Relaxed structures: Sr4Ag

In Sr4Ag, every Ag atom was replaced by Zn or Cd. Each began in the structure of Sr4Ag, and the atoms and the lattice relaxed within its symmetry.

Sr4Ag (Pm-3m), relaxed in LDA (VASP):
{"group": "Pm-3m", "cell": {"a": 6.058}, "sites": [["Ag", "1b", 0.5, 0.5, 0.5], ["Sr", "1a", 0, 0, 0], ["Sr", "3c", 0, 0.5, 0.5]]}

Sr4Ag (Pm-3m), relaxed in vdW-DF2 (VASP):
{"group": "Pm-3m", "cell": {"a": 6.339}, "sites": [["Ag", "1b", 0.5, 0.5, 0.5], ["Sr", "1a", 0, 0, 0], ["Sr", "3c", 0, 0.5, 0.5]]}

Sr4Ag (Pm-3m), relaxed in MS2 (GPAW):
{"group": "Pm-3m", "cell": {"a": 6.275}, "sites": [["Ag", "1b", 0.5, 0.5, 0.5], ["Sr", "1a", 0, 0, 0], ["Sr", "3c", 0, 0.5, 0.5]]}

Sr4Ag (Pm-3m), relaxed in HSE06 (our DFT code):
{"group": "Pm-3m", "cell": {"a": 6.341}, "sites": [["Ag", "1b", 0.5, 0.5, 0.5], ["Sr", "1a", 0, 0, 0], ["Sr", "3c", 0, 0.5, 0.5]]}

Sr4Ag (Pm-3m), relaxed in WC (SIESTA):
{"group": "Pm-3m", "cell": {"a": 6.018}, "sites": [["Ag", "1b", 0.5, 0.5, 0.5], ["Sr", "1a", 0, 0, 0], ["Sr", "3c", 0, 0.5, 0.5]]}

Sr4Zn (Pm-3m), relaxed in LDA (VASP):
{"group": "Pm-3m", "cell": {"a": 6.055}, "sites": [["Sr", "1a", 0, 0, 0], ["Sr", "3c", 0, 0.5, 0.5], ["Zn", "1b", 0.5, 0.5, 0.5]]}

Sr4Zn (Pm-3m), relaxed in MS2 (GPAW):
{"group": "Pm-3m", "cell": {"a": 6.279}, "sites": [["Sr", "1a", 0, 0, 0], ["Sr", "3c", 0, 0.5, 0.5], ["Zn", "1b", 0.5, 0.5, 0.5]]}

Sr4Zn (Pm-3m), relaxed in WC (SIESTA):
{"group": "Pm-3m", "cell": {"a": 5.987}, "sites": [["Sr", "1a", 0, 0, 0], ["Sr", "3c", 0, 0.5, 0.5], ["Zn", "1b", 0.5, 0.5, 0.5]]}

Sr4Cd (Pm-3m), relaxed in PBEsol (our DFT code):
{"group": "Pm-3m", "cell": {"a": 6.327}, "sites": [["Cd", "1b", 0.5, 0.5, 0.5], ["Sr", "1a", 0, 0, 0], ["Sr", "3c", 0, 0.5, 0.5]]}

Sr4Cd (Pm-3m), relaxed in LDA (VASP):
{"group": "Pm-3m", "cell": {"a": 6.212}, "sites": [["Cd", "1b", 0.5, 0.5, 0.5], ["Sr", "1a", 0, 0, 0], ["Sr", "3c", 0, 0.5, 0.5]]}

Sr4Cd (Pm-3m), relaxed in vdW-DF2 (VASP):
{"group": "Pm-3m", "cell": {"a": 6.496}, "sites": [["Cd", "1b", 0.5, 0.5, 0.5], ["Sr", "1a", 0, 0, 0], ["Sr", "3c", 0, 0.5, 0.5]]}

Sr4Cd (Pm-3m), relaxed in MS2 (GPAW):
{"group": "Pm-3m", "cell": {"a": 6.429}, "sites": [["Cd", "1b", 0.5, 0.5, 0.5], ["Sr", "1a", 0, 0, 0], ["Sr", "3c", 0, 0.5, 0.5]]}

Sr4Cd (Pm-3m), relaxed in HSE06 (our DFT code):
{"group": "Pm-3m", "cell": {"a": 6.5}, "sites": [["Cd", "1b", 0.5, 0.5, 0.5], ["Sr", "1a", 0, 0, 0], ["Sr", "3c", 0, 0.5, 0.5]]}

Sr4Cd (Pm-3m), relaxed in WC (SIESTA):
{"group": "Pm-3m", "cell": {"a": 6.137}, "sites": [["Cd", "1b", 0.5, 0.5, 0.5], ["Sr", "1a", 0, 0, 0], ["Sr", "3c", 0, 0.5, 0.5]]}

Sr4Zn (Pm-3m), held on the lattice of Sr4Ag, relaxed in r2SCAN (our DFT code):
{"group": "Pm-3m", "cell": {"a": 6.287}, "sites": [["Sr", "1a", 0, 0, 0], ["Sr", "3c", 0, 0.5, 0.5], ["Zn", "1b", 0.5, 0.5, 0.5]]}

Sr4Zn (Pm-3m), held on the lattice of Sr4Ag, relaxed in PBEsol (our DFT code):
{"group": "Pm-3m", "cell": {"a": 6.165}, "sites": [["Sr", "1a", 0, 0, 0], ["Sr", "3c", 0, 0.5, 0.5], ["Zn", "1b", 0.5, 0.5, 0.5]]}

Sr4Zn (Pm-3m), held on the lattice of Sr4Ag, relaxed in LDA (VASP):
{"group": "Pm-3m", "cell": {"a": 6.06}, "sites": [["Sr", "1a", 0, 0, 0], ["Sr", "3c", 0, 0.5, 0.5], ["Zn", "1b", 0.5, 0.5, 0.5]]}

Sr4Zn (Pm-3m), held on the lattice of Sr4Ag, relaxed in MS2 (GPAW):
{"group": "Pm-3m", "cell": {"a": 6.275}, "sites": [["Sr", "1a", 0, 0, 0], ["Sr", "3c", 0, 0.5, 0.5], ["Zn", "1b", 0.5, 0.5, 0.5]]}

Sr4Zn (Pm-3m), held on the lattice of Sr4Ag, relaxed in HSE06 (our DFT code):
{"group": "Pm-3m", "cell": {"a": 6.341}, "sites": [["Sr", "1a", 0, 0, 0], ["Sr", "3c", 0, 0.5, 0.5], ["Zn", "1b", 0.5, 0.5, 0.5]]}

Sr4Zn (Pm-3m), held on the lattice of Sr4Ag, relaxed in WC (SIESTA):
{"group": "Pm-3m", "cell": {"a": 6.019}, "sites": [["Sr", "1a", 0, 0, 0], ["Sr", "3c", 0, 0.5, 0.5], ["Zn", "1b", 0.5, 0.5, 0.5]]}
